Crystal record: MgAgInSn (P3m1)

This crystal was modelled from MgPdInSn (P3m1) by replacing Pd by Ag.

We optimised the atoms and lattice with plane-wave r2SCAN in our DFT code, keeping the symmetry. For comparison we relaxed it with the hybrid HSE06 (our DFT code).

Computing times, on virtual CPUs of a shared AMD EPYC server
Method | k-points | One run
r2SCAN (our DFT code) | 10×10×7 | 57 s on 1 CPU
r2SCAN+SOC (our DFT code) | 10×10×7 | 2 min on 1 CPU
HSE06 (our DFT code) | 8×8×6 | 62 s on 4 CPUs
One run is the wall time to compute the 4-atom cell from scratch, at fixed geometry with those k-points, plus any analysis of its bands, orbitals and charges, which differs between methods.

The plasma energy is the unscreened one, from the bands' slopes on the Fermi surface, which was sampled on a fine grid of its own, and not on the k-mesh. It is not the plasmon's energy, which is shifted by transitions between bands. Among metals that have been measured, Drude fits to optical data mostly come within 10% of such values for simple and noble metals. They are up to about 40% lower for transition metals and their compounds, and lower still for strongly correlated ones. The mean over directions is a root mean square. The resistivity is only the part that phonons cause in a perfect, ordered crystal, by the Boltzmann equation with harmonic phonons and no thermal expansion. In tests, half of 74 compounds measured 1.1 to 2 times r2SCAN's value, or 1.2 to 2.1 times PBEsol's, in part from their defects. A quarter measured more, carbides often several times as much, and a few about a third less than was computed. The mean over directions is the inverse of the mean conductivity, and is near a polycrystal's value. HSE06 tends to make a metal's bands too wide and its moments too large, so a GGA is often nearer to measurement.

The crystal is trigonal (P3m1). Its primitive cell in POSCAR format:
MgAgInSn
1.0
4.5463 0 0
-2.2731 3.9372 0
0 0 5.4705
Mg Ag In Sn
1 1 1 1
Direct
0 0 0.9831
0.3333 0.6667 0.1475
0.3333 0.6667 0.6527
0.6667 0.3333 0.3708

Formation energy (eV/atom): r2SCAN gives −0.022, HSE06 gives −0.021
Volume per atom (Å³): r2SCAN gives 24.48, HSE06 gives 24.64
Resistivity from phonons at 300 K (mean over directions), in μΩ cm: r2SCAN gives 21.2
Drude plasma energy (mean over directions), in eV: r2SCAN gives 5.42

It has no band gap in r2SCAN. It has none in HSE06 either. Local-orbital PBEsol in the program CP2K has no result, as it failed a test of convergence. OFR2 in the program VASP has no result, as it failed a test of convergence.

At 0 K, r2SCAN finds no imaginary vibration in a supercell of 128 atoms.